Cubic Au7Pb from first principles

This crystal was modelled from Ag7In (Fm-3m) by replacing In by Pb, then replacing Ag by Au.

We optimised the atoms and lattice with plane-wave r2SCAN in our DFT code, keeping the symmetry. For comparison we relaxed it with the hybrid HSE06 (our DFT code) and PBEsol (VASP).

Computing times, on virtual CPUs of a shared AMD EPYC server
Method | k-points | One run
r2SCAN (our DFT code) | 8×8×8 | 39 s on 1 CPU
r2SCAN (VASP) | 8×8×8 | not given
PBEsol (VASP) | 8×8×8 | not given
r2SCAN+rVV10 (VASP) | 8×8×8 | not given
mBEEF (VASP) | 8×8×8 | not given
HSE06 (our DFT code) | 7×7×7 | 51 s on 8 CPUs
One run is the wall time to compute the 8-atom cell from scratch, at fixed geometry with those k-points, plus any analysis of its bands, orbitals and charges, which differs between methods.

HSE06 tends to make a metal's bands too wide and its moments too large, so a GGA is often nearer to measurement. The density of states is a broadened average over interpolated bands, and can be 20% or more from the value at the Fermi level itself.

Property | r2SCAN | HSE06 | PBEsol
Formation energy (eV/atom) | 0.060 | 0.053 | 0.063
Volume per atom (Å³) | 18.76 | 18.75 | 18.14
Bulk modulus (GPa) | 125 | 120 | 142
Density of states at E_F (states/eV per atom) | 0.34 | 0.32 | 0.35
Shear modulus (GPa) | 12 | n/a | 13
Debye temperature from elasticity (K) | 104 | n/a | 111

It has no band gap in r2SCAN. It has none in HSE06 either. With 10×10×10 k-points in place of 8×8×8, r2SCAN gives a density of states at E_F of 0.29 states/eV per atom, a shear modulus of 15 GPa and a Debye temperature from elasticity of 118 K. The machine-learned potential PET-OMat-S disagrees on the Debye temperature from elasticity, giving 41 K. Local-orbital WC in the program SIESTA disagrees on the Debye temperature from elasticity, giving 153 K.

At 0 K, LDA in our DFT code finds no imaginary vibration at the zone centre. In r2SCAN it is unstable against its elements.

data_Au7Pb
_symmetry_space_group_name_H-M 'Fm-3m'
_symmetry_Int_Tables_number 225
_cell_length_a 8.436
_cell_length_b 8.436
_cell_length_c 8.436
_cell_angle_alpha 90
_cell_angle_beta 90
_cell_angle_gamma 90
loop_
_atom_site_label
_atom_site_fract_x
_atom_site_fract_y
_atom_site_fract_z
Au1 0 0 0
Au2 0 0.25 0.25
Pb1 0 0 0.5